Hexagonal DyFe3B2 from first principles

DyFe3B2 was built from DyCo3B2 (P6/mmm) by replacing Co by Fe.

Method
Our DFT code relaxed the cell in PBEsol, with our DFT code's soft PAW datasets, plane waves to 420 eV, Gaussian smearing of 0.1 eV. That geometry also served for the hybrid HSE06 (our DFT code) and OFR2 (VASP). A copy was also relaxed with the machine-learned potential PET-OMat-S.

Computing times, on virtual CPUs of a shared Intel Xeon server
Method | k-points | One run
PBEsol (our DFT code) | 9×9×13 | 1.7 min on 2 CPUs
OFR2 (VASP) | 9×9×13 | not given
r2SCAN (VASP) | 9×9×13 | not given
HSE06 (our DFT code) | 7×7×11 | 4.3 min on 12 CPUs
PET-OMat-S | n/a | under 1 s on 1 CPU
PBEsol+DMFT (w2dynamics) | 22×14×14 | not given
One run is the wall time to compute the 6-atom cell from scratch, at fixed geometry with those k-points, plus any analysis of its bands, orbitals and charges, which differs between methods. DMFT's k-points and times are for primitive cells, which can have fewer atoms, and one run covers its bands and all the iterations of its loop.

PBEsol: Without U the 4f levels lie too near the Fermi level. HSE06: An open 4f shell can settle in one of several states, which need not be the lowest. OFR2: Without U the 4f levels lie too near the Fermi level. HSE06 tends to make a metal's bands too wide and its moments too large, so a GGA is often nearer to measurement. OFR2 is an orbital-free form of r2SCAN, made for metals, which takes the density's Laplacian in place of the kinetic energy density. The density of states is a broadened average over interpolated bands, and can be 20% or more from the value at the Fermi level itself. Bulk DyFe3B2 was computed with parallel spins. At its relaxed geometry under PBEsol, the lower of two antiparallel starts ends about 20 meV per magnetic atom higher, and no other order was tried.

Structure
Hexagonal, P6/mmm (No. 191), with a = 5.028 Å, c = 2.895 Å
B 2c (1/3, 2/3, 0)
Fe 3g (0, 1/2, 1/2)
Dy 1a (0, 0, 0)

Properties
Property | PBEsol | HSE06 | PET-OMat-S | OFR2
Formation energy (eV/atom) | −0.448 | n/a | −0.363 | n/a
Spin moment per atom (μB) | 1.21 | 1.90 | n/a | 1.33
Volume per atom (Å³) | 10.57 | n/a | 11.24 | n/a
Bulk modulus (GPa) | 196 | n/a | 179 | n/a
Density of states at E_F (states/eV per atom) | 1.43 | 0.27 | n/a | 1.25
Shear modulus (GPa) | 73 | n/a | 79 | n/a

It has no band gap in PBEsol, and the states at the Fermi level are mainly Dy f and Fe d. It has none in HSE06 either. Dynamical mean-field theory (PBEsol+DMFT in w2dynamics; U = 6.6 eV and J = 0.82 eV on Fe d; no 4f states) describes the paramagnet at 600 K. Such results depend on U and J. The paramagnet is a Fermi liquid. It has a mass enhancement of 1.8 and no large unscreened d moment.

Stability
At 0 K, PET-OMat-S finds no imaginary vibration in a supercell of 48 atoms.